Relaxed structures: GeSiC2

Hydrostatic pressure was applied to GeSiC2. The atoms and the lattice relaxed at each pressure.

GeSiC2 (R3m), relaxed in LDA (GPAW):
{"group": "R3m", "cell": {"a": 3.132, "c": 16.06}, "sites": [["C", "3a", 0, 0, 0.5155], ["C", "3a", 0, 0, 0.613], ["Ge", "3a", 0, 0, 0.1353], ["Si", "3a", 0, 0, 0.9863]]}

GeSiC2 (R3m), at 5 GPa, relaxed in r2SCAN (VASP):
{"group": "R3m", "cell": {"a": 3.127, "c": 16.035}, "sites": [["C", "3a", 0, 0, 0.5147], ["C", "3a", 0, 0, 0.6139], ["Ge", "3a", 0, 0, 0.135], ["Si", "3a", 0, 0, 0.9864]]}

GeSiC2 (R3m), at 5 GPa, relaxed in PBEsol (VASP):
{"group": "R3m", "cell": {"a": 3.121, "c": 16.016}, "sites": [["C", "3a", 0, 0, 0.5151], ["C", "3a", 0, 0, 0.6133], ["Ge", "3a", 0, 0, 0.1351], ["Si", "3a", 0, 0, 0.9866]]}

GeSiC2 (R3m), at 5 GPa, relaxed in LDA (GPAW):
{"group": "R3m", "cell": {"a": 3.107, "c": 15.93}, "sites": [["C", "3a", 0, 0, 0.3868], ["C", "3a", 0, 0, 0.4846], ["Ge", "3a", 0, 0, 0.865], ["Si", "3a", 0, 0, 0.0136]]}

GeSiC2 (R3m), at 5 GPa, relaxed in r2SCAN+D3(BJ) (VASP):
{"group": "R3m", "cell": {"a": 3.124, "c": 16.015}, "sites": [["C", "3a", 0, 0, 0.515], ["C", "3a", 0, 0, 0.6139], ["Ge", "3a", 0, 0, 0.1348], ["Si", "3a", 0, 0, 0.9863]]}

GeSiC2 (R3m), at 10 GPa, relaxed in r2SCAN (VASP):
{"group": "R3m", "cell": {"a": 3.102, "c": 15.913}, "sites": [["C", "3a", 0, 0, 0.386], ["C", "3a", 0, 0, 0.4853], ["Ge", "3a", 0, 0, 0.8652], ["Si", "3a", 0, 0, 0.0134]]}

GeSiC2 (R3m), at 10 GPa, relaxed in PBEsol (VASP):
{"group": "R3m", "cell": {"a": 3.096, "c": 15.894}, "sites": [["C", "3a", 0, 0, 0.515], ["C", "3a", 0, 0, 0.6134], ["Ge", "3a", 0, 0, 0.1348], ["Si", "3a", 0, 0, 0.9867]]}

GeSiC2 (R3m), at 10 GPa, relaxed in LDA (GPAW):
{"group": "R3m", "cell": {"a": 3.084, "c": 15.815}, "sites": [["C", "3a", 0, 0, 0.5154], ["C", "3a", 0, 0, 0.6133], ["Ge", "3a", 0, 0, 0.1347], ["Si", "3a", 0, 0, 0.9866]]}

GeSiC2 (R3m), at 10 GPa, relaxed in r2SCAN+D3(BJ) (VASP):
{"group": "R3m", "cell": {"a": 3.101, "c": 15.899}, "sites": [["C", "3a", 0, 0, 0.515], ["C", "3a", 0, 0, 0.6141], ["Ge", "3a", 0, 0, 0.1345], ["Si", "3a", 0, 0, 0.9864]]}

GeSiC2 (R3m), at 20 GPa, relaxed in r2SCAN (VASP):
{"group": "R3m", "cell": {"a": 3.06, "c": 15.704}, "sites": [["C", "3a", 0, 0, 0.5146], ["C", "3a", 0, 0, 0.6143], ["Ge", "3a", 0, 0, 0.1343], ["Si", "3a", 0, 0, 0.9868]]}

GeSiC2 (R3m), at 20 GPa, relaxed in PBEsol (VASP):
{"group": "R3m", "cell": {"a": 3.053, "c": 15.688}, "sites": [["C", "3a", 0, 0, 0.515], ["C", "3a", 0, 0, 0.6137], ["Ge", "3a", 0, 0, 0.1343], ["Si", "3a", 0, 0, 0.987]]}

GeSiC2 (R3m), at 20 GPa, relaxed in LDA (GPAW):
{"group": "R3m", "cell": {"a": 3.042, "c": 15.618}, "sites": [["C", "3a", 0, 0, 0.3864], ["C", "3a", 0, 0, 0.4846], ["Ge", "3a", 0, 0, 0.8658], ["Si", "3a", 0, 0, 0.0132]]}

GeSiC2 (R3m), at 20 GPa, relaxed in r2SCAN+D3(BJ) (VASP):
{"group": "R3m", "cell": {"a": 3.06, "c": 15.697}, "sites": [["C", "3a", 0, 0, 0.515], ["C", "3a", 0, 0, 0.6143], ["Ge", "3a", 0, 0, 0.1341], ["Si", "3a", 0, 0, 0.9866]]}
